Computed properties of Hf3V3C2N4 (P3m1)

This crystal was modelled from Ti3V3C2N4 (P3m1; itself made from TiN by substitution) by replacing Ti by Hf.

Method
The geometry is from r2SCAN (our DFT code, 500 eV cutoff) under symmetry constraints. Values from the hybrid HSE06 (our DFT code), PBEsol (our DFT code) and the machine-learned potential MACE-MPA-0 follow a separate relaxation.

Computing times, on virtual CPUs of a shared AMD EPYC server
Method | k-points | One run
r2SCAN (our DFT code) | 13×13×3 | 1.8 min on 1 CPU
r2SCAN (GPAW) | 13×13×3 | not given
PBEsol (our DFT code) | 13×13×3 | 66 s on 1 CPU
r2SCAN+SOC (our DFT code) | 13×13×3 | 2.2 min on 4 CPUs
HSE06 (our DFT code) | 12×12×3 | 1.7 min on 8 CPUs
MACE-MPA-0 | n/a | under 1 s on 1 CPU
One run is the wall time to compute the 12-atom cell from scratch, at fixed geometry with those k-points, plus any analysis of its bands, orbitals and charges, which differs between methods.

The formation energy's elemental references include diamond-cubic C. HSE06 tends to make a metal's bands too wide and its moments too large, so a GGA is often nearer to measurement. The density of states is a broadened average over interpolated bands, and can be 20% or more from the value at the Fermi level itself.

Structure
The crystal is trigonal (P3m1). Its primitive cell in extended XYZ format, in Å:
12
Lattice="3.1075 0 0 -1.5538 2.6912 0 0 0 14.8722" pbc="T T T"
C 0 1.794 5.931
C 0 0 11.348
N 1.554 0.897 1.356
N 0 0 3.613
N 1.554 0.897 8.63
N 0 1.794 13.713
Hf 0 0 0.079
Hf 0 0 7.249
Hf 0 1.794 10.047
V 0 1.794 2.594
V 1.554 0.897 4.809
V 1.554 0.897 12.426

Stability
At 0 K, PBEsol finds an imaginary vibration in a supercell of 600 atoms, which may only come from too few k-points.

Properties
Property | r2SCAN | HSE06 | PBEsol | MACE-MPA-0
Formation energy (eV/atom) | −1.264 | −1.146 | −1.223 | −1.149
Volume per atom (Å³) | 10.36 | 10.24 | 10.14 | 10.43
Bulk modulus (GPa) | n/a | n/a | 283 | 250
Density of states within 0.4 eV of E_F (states/eV per atom) | 0.54 | 0.33 | 0.51 | n/a
Shear modulus (GPa) | n/a | n/a | 165 | 131
Debye temperature from elasticity (K) | n/a | n/a | 605 | 544
Highest phonon at Γ (cm⁻¹) | n/a | n/a | 663 | 554

It has no band gap in r2SCAN, and the states at the Fermi level are mainly V d. It has none in HSE06 either.